La2Ni4GaSi3 (P-4m2)

The starting structure is a calculated one from the Alexandria database (agm004520827).

We optimised the atoms and lattice with plane-wave r2SCAN in VASP, keeping the symmetry. We then ran the hybrid HSE06 (VASP) on the result. For comparison we relaxed it with PBEsol (VASP) and the machine-learned potential MACE-MPA-0.

Computing times, on virtual CPUs of a shared AMD EPYC server
Method | k-points | One run
r2SCAN (VASP) | 8×8×4 | 3 min on 8 CPUs
PBEsol (VASP) | 8×8×4 | 1.9 min on 4 CPUs
r2SCAN-L (VASP) | 8×8×4 | 44 min on 2 CPUs
HSE06 (VASP) | 8×8×4 | 73 min on 16 CPUs
MACE-MPA-0 | n/a | under 1 s on 1 CPU
One run is the wall time to compute the 10-atom cell from scratch, at fixed geometry with those k-points, plus any analysis of its bands, orbitals and charges, which differs between methods. HSE06 (VASP) takes its exact exchange from every second k-point along each axis.

The properties listed below are for a state with no moment on Ni. HSE06 tends to make a metal's bands too wide and its moments too large, so a GGA is often nearer to measurement. The density of states is a broadened average over interpolated bands, and can be 20% or more from the value at the Fermi level itself.

Property | r2SCAN | HSE06 | PBEsol | MACE-MPA-0
Formation energy (eV/atom) | −0.745 | n/a | −0.779 | −0.746
Volume per atom (Å³) | 16.34 | n/a | 15.97 | 16.60
Bulk modulus (GPa) | n/a | n/a | n/a | 100
Density of states at E_F (states/eV per atom) | 0.66 | 0.46 | 0.72 | n/a

It has no band gap in r2SCAN. It has none in HSE06 either. r2SCAN in the program GPAW has no result, as it didn't converge within the allowed steps.

At 0 K, MACE-MPA-0 finds no imaginary vibration in a supercell of 40 atoms.

data_La2Ni4GaSi3
_symmetry_space_group_name_H-M 'P-4m2'
_symmetry_Int_Tables_number 115
_cell_length_a 4.114
_cell_length_b 4.114
_cell_length_c 9.652
_cell_angle_alpha 90
_cell_angle_beta 90
_cell_angle_gamma 90
loop_
_atom_site_label
_atom_site_fract_x
_atom_site_fract_y
_atom_site_fract_z
Si1 0 0 0.5
Si2 0.5 0 0.1204
Ni1 0 0 0
Ni2 0.5 0.5 0
Ni3 0.5 0 0.3691
Ga1 0.5 0.5 0.5
La1 0 0.5 0.2477